Relaxed structures: NaLaZr2O6

In NaLaZr2O6, a fraction x of the Zr atoms was replaced by Hf. Every composition used one cell of 10 atoms with 2 of these sites, and the atoms and the lattice relaxed.

NaLaHfZrO6 (Cm), relaxed in PBEsol:
{"group": "Cm", "cell": {"a": 9.854, "b": 5.766, "c": 5.716, "beta": 125.36}, "sites": [["Hf", "2a", 0.2517, 0.5, 0.7493], ["La", "2a", 0.4996, 0, 0.9793], ["Na", "2a", 0.5, 0.5, 0.5116], ["O", "2a", 0.0011, 0.5, 0.3914], ["O", "2a", 0.4993, 0.5, 0.0904], ["O", "4b", 0.1951, 0.2592, 0.9521], ["O", "4b", 0.3053, 0.2418, 0.5642], ["Zr", "2a", 0.2476, 0, 0.2455]]}

NaLaHf2O6 (Imm2), relaxed in PBEsol:
{"group": "Imm2", "cell": {"a": 5.75, "b": 8.016, "c": 5.703}, "sites": [["Hf", "4d", 0, 0.248, 0.0021], ["La", "2b", 0, 0.5, 0.5195], ["Na", "2a", 0, 0, 0.4887], ["O", "2a", 0, 0, 0.9101], ["O", "2b", 0, 0.5, 0.1076], ["O", "8e", 0.2418, 0.3041, 0.7425]]}
